Relaxed structures: HfSi2O6

In HfSi2O6, every Hf atom was replaced by Ti, Zr or Sn. Each began in the structure of HfSi2O6, and the atoms and the lattice relaxed within its symmetry.

TiSi2O6 (C222), held on the lattice of HfSi2O6, relaxed in PBE (VASP):
{"group": "C222", "cell": {"a": 5.211, "b": 9.891, "c": 6.016}, "sites": [["O", "4h", 0, 0.2193, 0.5], ["O", "8l", 0.1851, 0.3832, 0.1803], ["Si", "4k", 0.25, 0.25, 0.3397], ["Ti", "2b", 0, 0.5, 0]]}
